Cubic Pr6Fe4Pt13 from first principles

The starting structure is that of La6Pd13Zn4 (Im-3m), with La replaced by Pr, Zn replaced by Fe, and Pd replaced by Pt.

VASP relaxed the atoms and the lattice in PBE, with PBE PAW potentials (Fe_pv, Pr_3, Pt), a 520 eV cutoff, Gaussian smearing of 0.1 eV and 4×4×4 k-points along the computed cell's own vectors. The spins are collinear and spin–orbit coupling is left out, so no moment has an orbital part. An atom's moment is the part within a sphere round it, so the atoms' moments needn't add up to the cell's. In a test, such moments on V to Ni lay typically 0.2 to 0.4 μB from measured ordered moments. In a test, a search of spin orders like the one below ended with antiparallel spins for three in four known antiferromagnets, and with parallel ones for seven in eight ferromagnets.

Computing times, on virtual CPUs of a shared Intel Xeon server
Method | k-points | Work | Runs | Total CPU time
PBE (VASP) | 4×4×4 | 1 cell of 23 atoms, relaxed | 4 | 4.7 h
A total includes any relaxation, mostly from another method's geometry, and further runs for band edges, spin states, other properties or references, whose cells and meshes can differ.

The 4f electrons of Pr are frozen in the core, as in Pr³⁺, so no computed moment includes theirs. By Hund's rules the free ion has 3.2 μB, from spin and orbit together, and a crystal's field can lower that. The PBE formation energy is against the pure elements, each relaxed by the same method, and has no fitted corrections. In a test on known compounds, such values lay typically 0.05 eV per atom from measured enthalpies, and over 0.18 in one case of ten. It doesn't show whether the crystal is stable against other compounds.

Net spin moment of the 23-atom cell, without the 4f electrons of Pr: PBE gives 13.77 μB
Formation energy: PBE gives −0.761 eV/atom
Volume: PBE gives 19.83 Å³ per atom

In PBE the state given has parallel spins, and no gap or one of under 0.1 eV. Its spins started with sizes of 3 μB on Fe. The crystal was first relaxed from a start with parallel spins, and two other patterns of signs were then tried at that geometry. The first state is the one given. The nearest other had antiparallel spins that don't cancel, with a net moment of 6.78 μB for this cell, and lay 15 meV per atom of Fe above it. An order that wasn't tried may lie lower. The relaxation kept the symmetry of the atoms and their starting spins. Any distortions of under 0.02 Å were then averaged out.

The crystal is cubic, Im-3m (No. 229), with a = 9.698 Å. These and the sites are of the conventional cell, and the computed one has 23 atoms.

Element | Site | Position | Spin moment in PBE, without the 4f electrons of Pr (μB)
Fe | 8c | 1/4, 1/4, 1/4 | 3.02
Pr | 12e | 0, 0, 0.2998 | −0.02
Pt | 24h | 0, 0.3213, 0.3213 | 0.16
Pt | 2a | 0, 0, 0 | −0.03